Relaxed structures: Cu2InGaTe4

In Cu2InGaTe4, one In atom in 4 was replaced by Al or Cd. All runs used one cell of 32 atoms, in which the atoms and the lattice relaxed.

Cu2InGaTe4 (I-42m), relaxed in SOGGA11 (VASP):
{"group": "I-42m", "cell": {"a": 6.166, "c": 12.109}, "sites": [["Cu", "4d", 0, 0.5, 0.25], ["Ga", "2b", 0, 0, 0.5], ["In", "2a", 0, 0, 0], ["Te", "8i", 0.2359, 0.2359, 0.6375]]}

Cu2InGaTe4 (I-42m), relaxed in vdW-DF-C09 (SIESTA):
{"group": "I-42m", "cell": {"a": 6.159, "c": 12.128}, "sites": [["Cu", "4d", 0, 0.5, 0.25], ["Ga", "2b", 0, 0, 0.5], ["In", "2a", 0, 0, 0], ["Te", "8i", 0.2384, 0.2384, 0.6386]]}

Al substituting for In in Cu2InGaTe4 (I-42m), 1 in 4, relaxed in r2SCAN (VASP):
{"group": "I-4m2", "cell": {"a": 8.643, "c": 24.358}, "sites": [["Al", "2a", 0, 0, 0], ["Cu", "16j", 0.2467, 0.2476, 0.124], ["Ga", "4e", 0, 0, 0.2521], ["Ga", "4f", 0, 0.5, 0.5008], ["In", "2b", 0, 0, 0.5], ["In", "2c", 0, 0.5, 0.25], ["In", "2d", 0, 0.5, 0.75], ["Te", "8i", 0, 0.2359, 0.8175], ["Te", "8i", 0, 0.2408, 0.32], ["Te", "8i", 0, 0.2506, 0.0643], ["Te", "8i", 0, 0.2621, 0.5688]]}

Al substituting for In in Cu2InGaTe4 (I-42m), 1 in 4, relaxed in PBEsol (GPAW):
{"group": "I-4m2", "cell": {"a": 8.589, "c": 24.106}, "sites": [["Al", "2a", 0, 0, 0], ["Cu", "16j", 0.2468, 0.2479, 0.124], ["Ga", "4e", 0, 0, 0.252], ["Ga", "4f", 0, 0.5, 0.5007], ["In", "2b", 0, 0, 0.5], ["In", "2c", 0, 0.5, 0.25], ["In", "2d", 0, 0.5, 0.75], ["Te", "8i", 0, 0.2367, 0.8183], ["Te", "8i", 0, 0.2413, 0.3206], ["Te", "8i", 0, 0.2508, 0.0653], ["Te", "8i", 0, 0.2614, 0.5695]]}

Al substituting for In in Cu2InGaTe4 (I-42m), 1 in 4, relaxed in SOGGA11 (VASP):
{"group": "I-4m2", "cell": {"a": 8.658, "c": 24.195}, "sites": [["Al", "2a", 0, 0, 0], ["Cu", "16j", 0.2447, 0.2461, 0.1237], ["Ga", "4e", 0, 0, 0.2536], ["Ga", "4f", 0, 0.5, 0.5013], ["In", "2b", 0, 0, 0.5], ["In", "2c", 0, 0.5, 0.25], ["In", "2d", 0, 0.5, 0.75], ["Te", "8i", 0, 0.2326, 0.8172], ["Te", "8i", 0, 0.2405, 0.3213], ["Te", "8i", 0, 0.2506, 0.0634], ["Te", "8i", 0, 0.2637, 0.5698]]}

Al substituting for In in Cu2InGaTe4 (I-42m), 1 in 4, relaxed in vdW-DF-C09 (SIESTA):
{"group": "I-4m2", "cell": {"a": 8.67, "c": 24.176}, "sites": [["Al", "2a", 0, 0, 0], ["Cu", "16j", 0.2464, 0.2477, 0.1239], ["Ga", "4e", 0, 0, 0.2523], ["Ga", "4f", 0, 0.5, 0.5006], ["In", "2b", 0, 0, 0.5], ["In", "2c", 0, 0.5, 0.25], ["In", "2d", 0, 0.5, 0.75], ["Te", "8i", 0, 0.2365, 0.8184], ["Te", "8i", 0, 0.2417, 0.321], ["Te", "8i", 0, 0.2503, 0.0651], ["Te", "8i", 0, 0.2616, 0.5698]]}

Cd substituting for In in Cu2InGaTe4 (I-42m), 1 in 4, relaxed in r2SCAN (VASP):
{"group": "I-4m2", "cell": {"a": 8.663, "c": 24.473}, "sites": [["Cd", "2a", 0, 0, 0], ["Cu", "16j", 0.2486, 0.2504, 0.3756], ["Ga", "4e", 0, 0, 0.249], ["Ga", "4f", 0, 0.5, 0.0027], ["In", "2b", 0, 0, 0.5], ["In", "2c", 0, 0.5, 0.25], ["In", "2d", 0, 0.5, 0.75], ["Te", "8i", 0, 0.2363, 0.3179], ["Te", "8i", 0, 0.2389, 0.8191], ["Te", "8i", 0, 0.2608, 0.0684], ["Te", "8i", 0, 0.2635, 0.5676]]}

Cd substituting for In in Cu2InGaTe4 (I-42m), 1 in 4, relaxed in PBEsol (GPAW):
{"group": "I-4m2", "cell": {"a": 8.591, "c": 24.259}, "sites": [["Cd", "2a", 0, 0, 0], ["Cu", "16j", 0.2487, 0.2505, 0.3755], ["Ga", "4e", 0, 0, 0.2491], ["Ga", "4f", 0, 0.5, 0.0026], ["In", "2b", 0, 0, 0.5], ["In", "2c", 0, 0.5, 0.25], ["In", "2d", 0, 0.5, 0.75], ["Te", "8i", 0, 0.2372, 0.3186], ["Te", "8i", 0, 0.2396, 0.8197], ["Te", "8i", 0, 0.2589, 0.0687], ["Te", "8i", 0, 0.2628, 0.5684]]}

Cd substituting for In in Cu2InGaTe4 (I-42m), 1 in 4, relaxed in SOGGA11 (VASP):
{"group": "I-4m2", "cell": {"a": 8.687, "c": 24.357}, "sites": [["Cd", "2a", 0, 0, 0], ["Cu", "16j", 0.2466, 0.2486, 0.3751], ["Ga", "4e", 0, 0, 0.2474], ["Ga", "4f", 0, 0.5, 0.0034], ["In", "2b", 0, 0, 0.5], ["In", "2c", 0, 0.5, 0.25], ["In", "2d", 0, 0.5, 0.75], ["Te", "8i", 0, 0.233, 0.3173], ["Te", "8i", 0, 0.2386, 0.8202], ["Te", "8i", 0, 0.2626, 0.0696], ["Te", "8i", 0, 0.2658, 0.5676]]}

Cd substituting for In in Cu2InGaTe4 (I-42m), 1 in 4, relaxed in vdW-DF-C09 (SIESTA):
{"group": "I-4m2", "cell": {"a": 8.668, "c": 24.343}, "sites": [["Cd", "2a", 0, 0, 0], ["Cu", "16j", 0.2485, 0.2503, 0.3755], ["Ga", "4e", 0, 0, 0.249], ["Ga", "4f", 0, 0.5, 0.0028], ["In", "2b", 0, 0, 0.5], ["In", "2c", 0, 0.5, 0.25], ["In", "2d", 0, 0.5, 0.75], ["Te", "8i", 0, 0.2372, 0.3188], ["Te", "8i", 0, 0.2394, 0.82], ["Te", "8i", 0, 0.2581, 0.0687], ["Te", "8i", 0, 0.2633, 0.5684]]}
